Relaxed structures from a DFT study of Ti on W's site in WO3 (P21/c)

They can include metastable forms and reference structures, such as a clean host or a free molecule. Learned potentials proposed many of the starting structures, and made any amorphous part.

A periodic cell (O120TiW39, charge -1, atomic moments summing to 0.8 μB), relaxed in r2SCAN:
160
Lattice="5.0934 -10.3897 7.7434 -10.3788 -5.1948 -7.7494 5.4774 -10.3897 -7.7316" pbc="T T T"
Ti -3.668 -14.451 -13.662
O -1.037 -16.559 -11.56
O -3.712 -14.654 -11.626
O -6.253 -11.404 -11.568
O 0.007 -18.399 -9.902
O -2.595 -17.988 -9.936
W -3.737 -14.201 -9.925
W 1.545 -14.196 -9.948
O -5.273 -13.214 -9.894
O 0.011 -13.202 -9.915
O -2.589 -12.8 -9.946
O -2.227 -20.585 -9.453
O -7.505 -10.203 -9.464
W -1.071 -21.982 -9.401
W -1.06 -16.799 -9.394
O -4.825 -15.802 -9.389
O 0.46 -15.803 -9.426
O -2.221 -15.399 -9.417
W -6.346 -11.604 -9.415
W -1.06 -11.599 -9.414
O -4.823 -10.603 -9.418
O -2.226 -10.2 -9.449
O 1.521 -19.155 -7.78
O -3.751 -13.956 -7.786
O 1.511 -13.965 -7.798
O -3.779 -8.766 -7.802
O -1.182 -22.373 -7.692
O -1.123 -17.203 -7.686
O -6.433 -12.007 -7.705
O -1.155 -12.005 -7.706
O 4.151 -12.026 -7.699
O -6.427 -6.845 -7.705
O -0.079 -20.565 -6.063
W 1.444 -19.576 -6.073
O 5.211 -15.392 -6.066
W -3.836 -14.371 -6.075
W 1.472 -14.336 -6.078
O -5.376 -10.179 -6.07
O -0.097 -10.162 -6.075
W 1.442 -9.18 -6.08
W -3.878 -9.143 -6.085
O -7.937 -5.429 -6.085
O -5.34 -5.005 -6.065
O 2.61 -20.969 -6.038
O -2.66 -15.752 -6.039
O 2.615 -15.762 -6.04
O -0.058 -15.371 -6.038
O 2.575 -10.586 -6.031
O -2.689 -10.545 -6.028
O 5.157 -10.222 -6.042
O 0.356 -23.175 -5.657
O -2.315 -18.342 -5.552
O 0.374 -17.971 -5.551
O 2.943 -13.154 -5.573
O -4.921 -12.774 -5.587
O 0.338 -12.766 -5.589
O -4.931 -7.579 -5.594
O 0.355 -7.577 -5.565
O 2.993 -23.578 -5.49
W -1.142 -22.195 -5.544
O 2.964 -18.372 -5.533
W -1.142 -16.952 -5.522
W 4.114 -16.972 -5.523
O -2.337 -13.151 -5.534
O 5.641 -12.814 -5.542
W -6.451 -11.785 -5.533
W -1.184 -11.748 -5.533
W 4.162 -11.738 -5.525
O -7.6 -8.021 -5.526
O -2.331 -7.961 -5.543
O 2.95 -7.98 -5.54
W -6.512 -6.566 -5.542
W -1.167 -6.573 -5.525
O 1.393 -19.814 -3.913
O -3.905 -14.607 -3.922
O 1.4 -14.599 -3.91
O 6.663 -14.624 -3.898
O -3.906 -9.409 -3.913
O 1.381 -9.415 -3.913
O -3.892 -4.225 -3.923
O 4.096 -21.745 -3.813
O 4.082 -16.557 -3.813
O -1.205 -16.548 -3.807
O -6.465 -11.389 -3.814
O 4.084 -11.376 -3.804
O -1.192 -11.343 -3.82
O -1.205 -6.161 -3.813
W 1.356 -19.397 -2.205
W 6.643 -19.396 -2.2
O -0.185 -18.398 -2.18
O 5.115 -18.392 -2.166
O -2.789 -17.985 -2.193
O 2.505 -17.996 -2.195
O 7.806 -17.999 -2.195
W -3.905 -14.204 -2.202
W 1.353 -14.193 -2.202
W 6.63 -14.191 -2.194
O -0.18 -13.201 -2.172
O 5.096 -13.202 -2.165
O -2.761 -12.795 -2.239
O 2.5 -12.796 -2.184
W -3.934 -9.001 -2.207
W 1.35 -8.999 -2.205
O -0.183 -8.005 -2.173
O -2.781 -7.604 -2.198
O 2.505 -7.602 -2.203
W 1.35 -3.807 -2.207
O -0.186 -2.825 -2.177
O -2.782 -2.411 -2.212
O -5.434 -13.208 -2.082
O 5.554 -20.987 -1.664
O 8.151 -20.596 -1.687
W -1.246 -16.812 -1.662
W 4.033 -16.796 -1.655
O -5.018 -15.815 -1.712
O 0.262 -15.798 -1.666
O 5.552 -15.793 -1.656
O -2.416 -15.392 -1.672
O 2.865 -15.402 -1.693
W -1.255 -11.602 -1.665
W 4.03 -11.598 -1.653
O -5.023 -10.597 -1.671
O 0.267 -10.6 -1.67
O -2.423 -10.207 -1.697
O 2.868 -10.201 -1.697
W -1.254 -6.405 -1.663
O 0.272 -5.408 -1.668
O -2.418 -5.009 -1.695
O -3.862 -14.029 -0.076
O 1.32 -13.962 -0.051
O 1.332 -8.756 -0.054
O 6.617 -19.153 -0.045
O 3.952 -17.211 0.05
O 6.617 -13.957 -0.046
O -1.34 -12.019 0.042
O -1.334 -6.825 0.042
O 1.335 -3.579 -0.038
O 3.944 -12.019 0.051
O 2.433 -15.752 1.695
O 7.709 -15.749 1.72
O 5.028 -15.371 1.684
W 1.244 -14.37 1.659
W 6.549 -14.367 1.668
O 2.421 -10.57 1.693
O -0.263 -10.176 1.654
O 5.025 -10.181 1.669
W 1.237 -9.185 1.652
O 2.408 -5.401 1.712
W 1.251 -3.997 1.668
O 2.781 -13.174 2.2
O 0.191 -12.771 2.161
O 5.462 -12.765 2.177
W -1.38 -11.817 2.212
W 3.927 -11.776 2.209
O 2.777 -7.982 2.207
O 0.17 -7.581 2.171
O 6.487 -14.6 3.828
O 1.199 -9.419 3.823
O 3.882 -11.357 3.917
W 3.842 -11.604 6.074

A periodic cell (O120TiW39, charge +1, atomic moments summing to 0.8 μB), relaxed in r2SCAN:
160
Lattice="5.0934 -10.3897 7.7434 -10.3788 -5.1948 -7.7494 5.4774 -10.3897 -7.7316" pbc="T T T"
Ti -3.561 -14.613 -13.423
O -1.035 -16.559 -11.558
O -3.694 -14.766 -11.564
O -6.253 -11.397 -11.627
O -2.585 -12.82 -9.963
O 0.015 -18.405 -9.905
O -2.591 -17.991 -9.93
W -3.741 -14.193 -9.855
W 1.536 -14.196 -9.943
O -5.261 -13.205 -9.928
O 0.017 -13.193 -9.91
O -2.234 -20.587 -9.471
O -7.52 -10.21 -9.502
W -1.08 -21.976 -9.414
W -1.057 -16.805 -9.392
O 0.459 -15.793 -9.429
O -2.223 -15.41 -9.378
W -6.358 -11.595 -9.43
W -1.059 -11.586 -9.405
O -4.84 -10.593 -9.444
O -2.24 -10.213 -9.445
O -4.85 -15.787 -9.337
O 1.526 -19.166 -7.766
O -3.76 -13.909 -7.823
O 1.502 -13.944 -7.784
O -3.79 -8.772 -7.804
O -1.238 -22.332 -7.687
O -1.098 -17.218 -7.685
O -6.432 -11.996 -7.723
O -1.151 -12.007 -7.701
O 4.138 -12.021 -7.677
O -6.372 -6.869 -7.711
O 0.952 -23.479 -6.952
O -7.893 -5.481 -6.176
O -0.062 -20.601 -6.079
W 1.464 -19.59 -6.063
O -2.679 -15.757 -6.092
O 5.207 -15.382 -6.067
W -3.843 -14.377 -6.118
W 1.444 -14.294 -6.066
O -5.372 -10.174 -6.068
W -3.866 -9.161 -6.09
W 1.44 -9.193 -6.076
O -5.334 -5 -6.059
O 2.62 -20.986 -6.027
O 2.597 -15.754 -6.038
O -0.059 -15.369 -6.038
O -2.689 -10.564 -6.044
O 2.6 -10.573 -6.028
O -0.095 -10.171 -6.042
O 5.219 -10.237 -6.048
O 0.407 -23.189 -5.775
W -1.413 -21.986 -5.617
O -2.326 -18.351 -5.572
O -2.333 -13.176 -5.557
O 2.955 -13.153 -5.559
O -4.91 -12.768 -5.603
O 0.342 -12.754 -5.566
O -2.298 -7.982 -5.554
O 2.993 -7.982 -5.564
O -4.889 -7.574 -5.569
O 0.397 -7.551 -5.569
O 3.021 -23.623 -5.457
O 2.969 -18.37 -5.536
O 0.362 -17.99 -5.537
W -1.135 -16.959 -5.533
W 4.046 -16.91 -5.527
O 5.653 -12.813 -5.53
W -6.449 -11.789 -5.54
W -1.206 -11.758 -5.521
W 4.174 -11.736 -5.505
O -7.573 -8.034 -5.526
W -6.464 -6.606 -5.529
W -1.154 -6.59 -5.526
O -3.914 -14.647 -3.99
O 1.399 -19.814 -3.918
O 1.396 -14.596 -3.908
O 6.658 -14.613 -3.904
O -3.891 -9.42 -3.919
O 1.386 -9.412 -3.919
O -3.889 -4.213 -3.917
O 4.098 -21.752 -3.808
O -1.25 -16.536 -3.827
O 4.051 -16.531 -3.816
O -6.468 -11.404 -3.819
O -1.261 -11.394 -3.803
O 4.095 -11.349 -3.791
O -1.203 -6.172 -3.817
W -3.952 -14.272 -2.296
W 1.344 -19.383 -2.212
W 6.625 -19.38 -2.197
O -0.181 -18.377 -2.205
O 5.107 -18.373 -2.17
O -2.782 -17.993 -2.186
O 2.511 -17.998 -2.186
O 7.803 -18.002 -2.193
W 1.346 -14.187 -2.202
W 6.616 -14.181 -2.205
O -0.194 -13.198 -2.167
O 5.092 -13.183 -2.16
O 2.495 -12.792 -2.187
W -3.93 -9.008 -2.213
W 1.344 -8.997 -2.213
O -0.177 -7.995 -2.174
O -2.773 -7.617 -2.189
O 2.512 -7.61 -2.215
W 1.33 -3.791 -2.204
O -0.178 -2.768 -2.165
O -2.771 -2.403 -2.193
O -5.437 -13.232 -2.079
O -2.815 -12.877 -2.083
O 5.551 -20.98 -1.662
O 8.137 -20.589 -1.662
W -1.266 -16.801 -1.654
O 0.231 -15.776 -1.681
O 5.541 -15.777 -1.664
O 2.845 -15.403 -1.68
O -5.033 -10.606 -1.671
O 0.236 -10.596 -1.675
O -2.449 -10.242 -1.686
O 2.839 -10.202 -1.675
W -1.261 -6.4 -1.662
O 0.259 -5.386 -1.68
O -2.426 -5.009 -1.69
W 4.023 -16.783 -1.644
O -5.021 -15.755 -1.602
O -2.484 -15.406 -1.613
W -1.261 -11.618 -1.639
W 4.01 -11.592 -1.631
O 6.595 -19.161 -0.04
O 1.331 -13.959 -0.039
O 6.577 -13.916 -0.036
O 1.289 -8.73 -0.047
O -1.329 -6.816 0.045
O 1.338 -3.579 -0.04
O 3.967 -17.195 0.061
O -1.319 -12.021 0.075
O 3.902 -12.014 0.072
O 5.005 -10.145 1.634
O 2.445 -15.754 1.704
O 5.006 -15.317 1.695
W 1.253 -14.384 1.666
W 6.378 -14.141 1.694
O 2.37 -10.538 1.716
O -0.277 -10.16 1.672
W 1.143 -9.071 1.668
O 2.41 -5.401 1.712
W 1.253 -3.997 1.666
O 7.601 -15.715 1.78
O 0.217 -12.758 2.175
O 5.436 -12.649 2.161
W -1.36 -11.837 2.225
W 3.764 -11.649 2.214
O 2.783 -7.987 2.188
O 0.161 -7.535 2.18
O 2.789 -13.155 2.251
O 6.444 -14.541 3.819
O 1.186 -9.4 3.826
O 3.871 -11.278 3.928
W 3.81 -11.596 6.108

A periodic cell (O48TiW15, charge +1, atomic moments summing to 0.8 μB), relaxed in r2SCAN:
64
Lattice="0 -10.3897 0 10.5708 0 0.0118 5.0934 -5.1948 7.7434" pbc="T T T"
O 9.368 -6.807 0.012
O 4.074 -1.568 0.01
O 6.565 -3.562 0.058
O 2.32 -10.67 1.52
O 7.649 -10.658 1.636
Ti 1.187 -9.233 1.611
W 6.575 -9.22 1.611
O 2.479 -5.428 1.597
O 7.56 -5.404 1.639
W 1.328 -4.053 1.63
O 10.242 -10.206 1.662
O 4.973 -10.134 1.74
O 10.405 -5.228 1.751
O 4.993 -4.905 1.768
O 2.859 -8.061 1.973
O 8.202 -8.07 1.98
O 2.815 -2.83 2.049
W 3.743 -11.625 2.12
O 5.568 -7.542 2.09
W 3.965 -6.681 2.114
W 8.922 -6.389 2.08
W 6.352 -3.789 2.115
O 8.082 -2.845 2.079
O 10.746 -2.479 2.109
W 9.264 -1.421 2.115
O 5.446 -2.254 2.235
O 11.163 -8.082 3.171
O 9.162 -11.419 3.836
O 6.572 -9.329 3.765
O 11.702 -9.159 3.753
O 3.833 -6.294 3.838
O 9.027 -6.251 3.836
O 11.854 -4.189 3.773
O 3.692 -11.343 3.852
O 6.543 -4.176 3.853
O 4.894 -13.22 5.474
O 10.162 -13.234 5.484
O 7.579 -12.745 5.543
W 6.418 -8.982 5.484
O 4.867 -8.045 5.496
W 11.707 -3.794 5.489
O 12.836 -12.76 5.596
O 10.168 -8.095 5.638
O 7.538 -7.555 5.63
O 12.811 -7.567 5.621
W 6.604 -14.236 5.83
O 5.359 -10.625 5.888
O 10.701 -10.612 5.87
O 5.368 -5.412 5.943
O 10.639 -5.443 5.889
W 3.941 -11.755 5.985
W 9.143 -11.558 5.97
O 7.981 -10.172 5.976
O 13.261 -10.188 6.029
W 9.23 -6.572 6.008
W 14.405 -6.382 5.994
O 7.987 -4.987 6.014
O 13.252 -4.989 5.982
W 11.857 -9.028 6.075
O 11.623 -14.068 7.627
O 6.299 -13.865 7.602
O 9.174 -11.926 7.691
O 6.327 -8.887 7.657
O 14.398 -6.786 7.711

A periodic cell (O48TiW15, charge +2), relaxed in HSE06:
64
Lattice="0 -10.3897 0 10.5708 0 0.0118 5.0934 -5.1948 7.7434" pbc="T T T"
O 9.347 -6.794 0.016
O 4.096 -1.569 0.039
O 9.117 -1.52 0.017
O 3.79 -6.774 0.064
O 2.76 -9.002 1.045
O 2.503 -10.285 1.543
W 6.411 -8.986 1.642
O 7.718 -5.393 1.572
O 5.061 -10.211 1.746
O 10.269 -10.2 1.662
O 5.044 -4.964 1.709
O 10.288 -4.989 1.74
W 6.698 -3.94 1.664
W 11.654 -3.795 1.66
O 7.647 -10.542 1.807
O 2.384 -5.311 1.783
O 5.423 -7.528 1.989
O 2.673 -2.606 2.012
O 10.617 -2.363 2.043
O 8.066 -7.978 2.06
O 10.778 -7.541 2.113
W 3.863 -6.287 2.103
O 8.032 -2.791 2.148
W 4.018 -11.786 2.181
W 9.071 -11.553 2.191
Ti 11.582 -9.176 2.242
O 2.902 -8.172 2.243
W 9.22 -6.587 2.167
O 5.43 -2.467 2.232
O 6.564 -4.361 3.724
O 6.446 -9.235 3.795
O 3.868 -6.237 3.842
O 11.729 -4.037 3.784
O 3.836 -11.44 3.884
O 9.139 -11.38 3.915
O 9.099 -6.26 3.868
O 11.655 -9.591 3.974
W 6.587 -4 5.411
W 6.397 -8.955 5.508
O 12.897 -7.686 5.541
W 11.681 -3.76 5.502
O 10.192 -13.119 5.612
O 7.583 -12.916 5.58
O 12.921 -12.838 5.614
O 10.238 -8.004 5.615
O 4.905 -7.922 5.604
O 7.618 -7.64 5.637
O 5.024 -13.245 5.652
W 11.878 -9.122 5.725
O 5.258 -10.549 5.931
O 10.546 -5.339 5.918
O 13.132 -5.07 5.903
W 3.971 -11.793 6.027
O 7.816 -10.28 5.954
W 9.049 -11.582 6.099
O 13.17 -10.301 6.065
W 9.233 -6.562 6.055
W 14.367 -6.367 6.073
O 5.271 -5.302 6.092
O 7.859 -5.103 6.056
O 10.497 -10.546 6.188
O 11.647 -14.05 7.66
O 6.319 -8.838 7.669
O 11.683 -8.731 7.698

A periodic cell (O48TiW15, charge +1, net moment 1 μB), relaxed in HSE06:
64
Lattice="0 -10.3897 0 10.5708 0 0.0118 5.0934 -5.1948 7.7434" pbc="T T T"
O 9.2 -6.763 0.034
O 9.251 -1.585 0.021
O 3.964 -6.784 0.074
O 0.772 -7.91 0.785
O 2.492 -10.59 1.506
W 6.574 -9.218 1.646
W 6.403 -3.78 1.63
O 10.36 -10.295 1.747
O 5.067 -10.2 1.687
O 7.645 -5.316 1.698
O 10.375 -5.091 1.657
O 5.074 -4.954 1.675
W 1.292 -4.047 1.652
O 7.757 -10.572 1.773
O 2.496 -5.385 1.781
O 10.78 -7.637 1.94
Ti 11.855 -9.402 2.083
O 8.105 -7.967 2.134
O 5.529 -7.587 2.089
W 8.972 -6.399 2.109
O 8.049 -2.794 2.097
O 10.738 -2.495 2.122
O 5.448 -2.306 2.112
W 9.267 -11.811 2.214
W 3.818 -11.702 2.169
W 3.965 -6.665 2.23
O 2.786 -2.776 2.161
O 2.842 -8.013 2.29
O 6.487 -4.167 3.736
O 6.484 -9.374 3.815
O 9.175 -6.185 3.83
O 11.759 -4.205 3.826
O 9.199 -11.522 3.93
O 3.826 -11.354 3.876
O 11.788 -9.527 3.918
O 4.036 -6.214 3.929
W 6.447 -3.851 5.423
O 12.944 -12.858 5.536
W 6.499 -9.035 5.518
O 10.255 -7.965 5.526
O 7.673 -7.676 5.539
O 12.951 -7.662 5.539
W 11.772 -3.833 5.527
O 4.977 -13.196 5.62
O 10.257 -13.191 5.642
W 11.751 -8.97 5.619
O 4.998 -7.976 5.638
O 7.614 -12.928 5.702
O 5.296 -10.576 6.005
O 7.902 -10.329 5.96
W 9.123 -6.41 6.049
O 10.59 -5.376 6.002
O 7.875 -5.079 6.023
O 13.224 -5.099 5.959
W 9.165 -11.642 6.109
W 14.397 -11.602 6.067
O 10.582 -10.553 6.099
O 13.189 -10.262 6.061
W 14.478 -6.412 6.075
O 5.363 -5.305 6.144
O 11.663 -8.717 7.644
O 11.769 -14.077 7.679
O 6.494 -8.885 7.694
O 9.105 -6.819 7.733

A periodic cell (O48TiW15), relaxed in HSE06:
64
Lattice="0 -10.3897 0 10.5708 0 0.0118 5.0934 -5.1948 7.7434" pbc="T T T"
O 9.244 -1.597 0.024
O 3.972 -6.783 0.08
O 0.798 -7.984 0.702
O 2.486 -10.554 1.541
W 6.569 -9.221 1.647
O 10.372 -5.048 1.63
W 1.288 -4.046 1.646
W 6.462 -3.814 1.629
O 5.065 -10.208 1.675
O 7.73 -5.332 1.718
O 5.122 -4.993 1.679
O 7.737 -10.581 1.775
O 10.321 -10.312 1.771
O 2.509 -5.37 1.788
Ti 11.81 -9.281 1.97
O 10.797 -7.548 1.957
O 8.077 -7.987 2.149
O 5.529 -7.598 2.108
W 9.058 -6.485 2.118
O 8.041 -2.785 2.114
O 10.733 -2.495 2.145
O 5.423 -2.353 2.073
W 9.282 -11.791 2.234
W 3.808 -11.698 2.156
W 3.976 -6.649 2.249
O 2.762 -2.764 2.171
O 2.876 -8.001 2.329
O 6.469 -9.394 3.827
O 9.235 -6.236 3.837
O 6.492 -4.178 3.763
O 11.747 -4.219 3.833
O 3.847 -11.358 3.869
O 11.731 -9.429 3.883
O 9.18 -11.521 3.956
O 4.05 -6.184 3.952
W 6.434 -3.85 5.441
O 12.925 -12.856 5.521
W 6.492 -9.034 5.527
O 7.666 -7.675 5.521
O 12.951 -7.652 5.54
W 11.76 -3.834 5.531
O 4.954 -13.192 5.576
O 10.24 -13.203 5.645
W 11.755 -8.979 5.583
O 4.995 -7.972 5.64
O 10.241 -7.977 5.579
O 7.6 -12.923 5.722
W 14.401 -11.61 6.046
O 5.293 -10.573 6.017
O 7.9 -10.322 5.976
O 13.184 -10.267 6.007
W 9.126 -6.42 6.045
O 10.592 -5.382 6.02
O 7.877 -5.085 6.001
O 13.22 -5.09 5.974
W 9.157 -11.641 6.114
O 10.583 -10.564 6.079
W 14.465 -6.411 6.081
O 5.358 -5.301 6.173
O 11.701 -8.757 7.646
O 11.762 -14.066 7.677
O 14.274 -11.969 7.748
O 6.504 -8.865 7.687
O 9.066 -6.81 7.734

A periodic cell (O48TiW15, charge -1, net moment 1 μB), relaxed in HSE06:
64
Lattice="0 -10.3897 0 10.5708 0 0.0118 5.0934 -5.1948 7.7434" pbc="T T T"
O 3.963 -6.771 0.029
O 9.174 -6.722 0.028
O 3.933 -1.571 0.012
O 9.269 -1.575 0.02
W 1.256 -3.988 1.648
O 2.486 -10.544 1.707
O 7.735 -10.517 1.741
O 5.066 -10.205 1.694
O 10.31 -10.243 1.728
W 6.534 -9.176 1.653
O 2.468 -5.334 1.717
O 5.086 -5.008 1.697
O 10.357 -5.016 1.691
W 6.523 -3.928 1.659
Ti 11.775 -9.215 1.849
O 7.762 -5.288 1.77
O 10.688 -7.591 2.006
O 5.454 -7.596 2.127
O 8.029 -2.706 2.138
O 5.413 -2.385 2.053
W 3.852 -11.737 2.186
W 9.255 -11.741 2.21
O 2.775 -7.941 2.197
O 8.018 -7.936 2.174
W 3.913 -6.608 2.204
W 9.198 -6.582 2.19
O 2.752 -2.775 2.178
O 10.73 -2.435 2.156
O 6.475 -9.381 3.832
O 11.765 -4.203 3.842
O 6.454 -4.122 3.819
O 3.914 -11.427 3.91
O 9.202 -11.405 3.926
O 11.734 -9.374 3.866
O 3.909 -6.199 3.911
O 9.229 -6.237 3.909
O 7.632 -12.813 5.547
O 12.916 -12.828 5.55
W 6.455 -8.996 5.53
W 6.485 -3.806 5.531
W 11.75 -3.805 5.539
O 10.227 -13.188 5.604
W 11.748 -8.994 5.567
O 4.923 -8.006 5.589
O 10.202 -7.999 5.631
O 7.607 -7.621 5.553
O 12.894 -7.618 5.568
O 4.957 -13.196 5.713
O 5.327 -10.576 6.038
O 7.929 -10.242 5.998
O 13.216 -10.236 5.968
O 5.334 -5.385 5.999
O 10.607 -5.379 6.046
O 13.21 -5.05 6.009
O 7.922 -5.043 5.981
W 9.135 -11.6 6.068
W 14.419 -11.6 6.067
O 10.616 -10.577 6.05
W 9.144 -6.42 6.054
W 14.429 -6.401 6.06
O 6.518 -14.058 7.677
O 11.709 -14.008 7.682
O 6.425 -8.806 7.683
O 11.725 -8.818 7.676

A periodic cell (O48TiW15, charge -2), relaxed in HSE06:
64
Lattice="0 -10.3897 0 10.5708 0 0.0118 5.0934 -5.1948 7.7434" pbc="T T T"
O 3.992 -6.762 0.035
O 9.219 -6.757 0.037
O 3.965 -1.605 0.022
O 9.261 -1.605 0.026
Ti 1.24 -9.177 1.591
O 2.497 -10.582 1.709
O 7.739 -10.513 1.736
O 10.314 -10.26 1.698
O 5.073 -10.209 1.711
W 6.539 -9.176 1.663
O 2.459 -5.344 1.713
O 5.077 -5.01 1.747
O 10.356 -5.016 1.707
W 1.263 -3.984 1.66
W 6.53 -3.921 1.7
O 7.757 -5.279 1.776
O 2.779 -7.94 2.131
O 10.677 -7.588 2.116
O 5.41 -2.386 2.124
W 3.84 -11.732 2.204
W 9.278 -11.721 2.213
O 8.009 -7.929 2.173
O 5.45 -7.603 2.153
W 3.92 -6.605 2.206
W 9.217 -6.586 2.215
O 2.755 -2.798 2.196
O 8.035 -2.688 2.152
O 10.735 -2.442 2.176
O 6.491 -9.389 3.842
O 3.874 -11.39 3.925
O 9.206 -11.39 3.936
O 11.772 -9.385 3.861
O 3.873 -6.223 3.919
O 9.197 -6.216 3.93
O 11.774 -4.211 3.855
O 6.491 -4.134 3.896
W 6.457 -9.003 5.541
W 11.737 -9.004 5.537
O 4.908 -13.172 5.603
O 10.219 -13.196 5.604
O 7.63 -12.799 5.597
O 12.894 -12.825 5.578
O 4.932 -8.011 5.589
O 10.206 -8.003 5.597
O 7.613 -7.635 5.571
O 12.901 -7.627 5.587
W 6.452 -3.778 5.625
W 11.743 -3.814 5.553
O 5.334 -10.577 6.045
O 10.625 -10.582 6.047
O 7.937 -10.238 6.019
O 13.214 -10.241 6.018
O 5.318 -5.405 6.006
O 7.948 -5.064 5.994
O 13.214 -5.046 6.03
W 9.138 -11.602 6.071
W 14.415 -11.599 6.076
W 9.141 -6.412 6.067
W 14.412 -6.417 6.071
O 10.629 -5.387 6.055
O 6.411 -14.046 7.623
O 11.697 -13.999 7.694
O 6.421 -8.804 7.694
O 11.688 -8.811 7.719

A periodic cell (O48TiW15, charge +2), relaxed in DD-RSH-CAM:
64
Lattice="0 -10.3897 0 10.5708 0 0.0118 5.0934 -5.1948 7.7434" pbc="T T T"
O 4.095 -1.488 0.035
O 3.769 -6.717 0.052
O 2.798 -8.998 1.082
O 2.533 -10.255 1.621
W 6.398 -9.006 1.637
O 7.759 -5.352 1.619
O 10.324 -10.253 1.702
O 5.083 -5.002 1.735
W 6.706 -3.934 1.672
W 11.65 -3.809 1.657
O 5.091 -10.25 1.799
O 2.425 -5.292 1.839
O 10.337 -5.038 1.796
O 7.686 -10.5 1.875
O 5.381 -7.574 1.924
O 8.029 -7.94 1.998
O 2.645 -2.579 1.957
O 10.575 -2.418 1.967
O 10.732 -7.595 2.066
W 3.88 -6.285 2.103
O 7.996 -2.749 2.104
W 4.003 -11.806 2.168
W 9.085 -11.542 2.188
O 2.866 -8.151 2.208
W 9.211 -6.6 2.162
O 5.388 -2.505 2.183
Ti 11.597 -9.164 2.268
O 6.562 -4.306 3.721
O 6.437 -9.147 3.803
O 3.892 -6.29 3.83
O 11.725 -3.95 3.791
O 3.822 -11.522 3.868
O 9.169 -11.442 3.902
O 9.09 -6.334 3.858
O 11.612 -9.508 3.993
W 6.593 -4 5.408
W 6.401 -8.945 5.515
W 11.684 -3.751 5.507
O 7.639 -12.971 5.606
O 12.949 -7.743 5.592
O 5.086 -13.189 5.697
O 10.251 -13.062 5.664
O 12.972 -12.898 5.671
O 4.958 -7.867 5.661
O 10.285 -7.941 5.669
O 7.662 -7.693 5.695
W 11.886 -9.135 5.751
O 13.078 -5.126 5.833
O 5.194 -10.497 5.867
O 7.762 -10.337 5.886
O 10.481 -5.281 5.863
W 3.984 -11.792 6.026
O 13.114 -10.36 6.022
O 5.217 -5.245 6.04
O 7.797 -5.156 6.018
W 9.039 -11.573 6.095
W 9.239 -6.554 6.058
W 14.359 -6.354 6.062
O 10.436 -10.489 6.163
O 11.645 -14.139 7.667
O 14.454 -11.919 7.747
O 6.324 -8.929 7.676
O 11.688 -8.784 7.702
O 14.198 -6.631 7.746

A periodic cell (O48TiW15, charge +1, net moment 1 μB), relaxed in DD-RSH-CAM:
64
Lattice="0 -10.3897 0 10.5708 0 0.0118 5.0934 -5.1948 7.7434" pbc="T T T"
O 9.222 -6.693 0.025
O 9.251 -1.512 0.014
O 3.956 -6.713 0.067
O 0.721 -7.972 0.762
O 2.537 -10.531 1.55
W 6.58 -9.226 1.65
W 6.405 -3.787 1.635
O 5.112 -10.238 1.736
O 10.429 -5.145 1.711
O 5.123 -4.993 1.716
W 1.3 -4.053 1.659
O 7.796 -10.527 1.836
O 10.406 -10.344 1.797
O 2.54 -5.338 1.841
O 7.699 -5.263 1.753
O 10.728 -7.701 1.894
O 5.484 -7.624 2.037
O 8.008 -2.741 2.047
O 5.396 -2.349 2.049
Ti 11.857 -9.387 2.108
O 8.062 -7.92 2.07
W 8.983 -6.4 2.107
O 2.74 -2.728 2.106
O 10.69 -2.546 2.066
W 9.266 -11.816 2.216
W 3.81 -11.695 2.161
W 3.961 -6.668 2.224
O 2.803 -7.968 2.25
O 6.485 -4.091 3.733
O 6.476 -9.298 3.824
O 9.181 -6.264 3.822
O 11.757 -4.129 3.838
O 9.21 -11.595 3.928
O 3.819 -11.414 3.864
O 11.785 -9.447 3.926
O 4.048 -6.283 3.921
W 6.45 -3.837 5.418
W 6.502 -9.038 5.525
W 11.776 -3.835 5.536
O 5.025 -13.144 5.647
O 12.991 -12.913 5.599
W 11.757 -8.964 5.643
O 10.31 -7.92 5.579
O 7.724 -7.736 5.592
O 12.999 -7.716 5.6
O 10.31 -13.145 5.702
O 5.053 -7.928 5.693
O 7.661 -12.982 5.753
O 7.851 -10.386 5.904
O 13.184 -5.151 5.902
O 5.241 -10.527 5.955
O 13.137 -10.32 6.014
W 9.118 -6.404 6.041
O 10.539 -5.332 5.954
O 7.826 -5.135 5.952
W 9.159 -11.637 6.107
W 14.394 -11.597 6.063
O 10.526 -10.509 6.054
W 14.479 -6.405 6.074
O 5.316 -5.256 6.102
O 11.77 -14.157 7.686
O 6.494 -8.965 7.704
O 11.666 -8.792 7.651
O 9.1 -6.745 7.721

A periodic cell (O48TiW15), relaxed in DD-RSH-CAM:
64
Lattice="0 -10.3897 0 10.5708 0 0.0118 5.0934 -5.1948 7.7434" pbc="T T T"
O 9.247 -1.523 0.017
O 3.968 -6.712 0.072
O 0.738 -8.045 0.696
O 2.527 -10.505 1.591
W 6.574 -9.228 1.649
W 6.461 -3.816 1.628
O 5.111 -10.251 1.721
O 10.428 -5.101 1.682
O 5.173 -5.033 1.725
W 1.296 -4.053 1.651
O 7.777 -10.536 1.837
O 10.37 -10.355 1.831
O 2.554 -5.325 1.844
O 7.779 -5.283 1.766
O 10.739 -7.61 1.931
Ti 11.812 -9.269 1.996
O 5.372 -2.398 2.009
W 3.8 -11.691 2.149
O 8.032 -7.936 2.09
O 5.482 -7.639 2.056
W 9.057 -6.481 2.117
O 2.719 -2.717 2.116
O 8 -2.735 2.058
O 10.686 -2.543 2.089
W 9.285 -11.796 2.234
W 3.973 -6.65 2.241
O 2.835 -7.954 2.286
O 6.461 -9.321 3.835
O 9.232 -6.309 3.832
O 6.492 -4.099 3.758
O 11.746 -4.147 3.843
O 3.845 -11.421 3.857
O 11.725 -9.347 3.891
O 4.063 -6.252 3.941
O 9.189 -11.599 3.952
W 6.439 -3.837 5.438
W 6.496 -9.037 5.533
W 11.765 -3.836 5.539
O 5.002 -13.142 5.606
O 12.973 -12.911 5.582
W 11.763 -8.973 5.601
O 10.297 -7.93 5.637
O 7.716 -7.733 5.573
O 12.999 -7.705 5.595
O 10.294 -13.157 5.703
O 5.049 -7.925 5.693
O 7.646 -12.976 5.774
O 7.851 -10.379 5.92
O 7.832 -5.138 5.929
O 13.182 -5.142 5.917
W 14.397 -11.606 6.045
O 5.239 -10.525 5.971
O 10.529 -10.518 6.035
O 13.132 -10.323 5.953
W 9.12 -6.414 6.039
O 10.541 -5.338 5.971
W 9.154 -11.636 6.112
W 14.467 -6.405 6.079
O 5.313 -5.254 6.124
O 11.707 -8.833 7.648
O 11.767 -14.147 7.684
O 14.29 -11.899 7.741
O 6.507 -8.942 7.695
O 9.059 -6.733 7.724
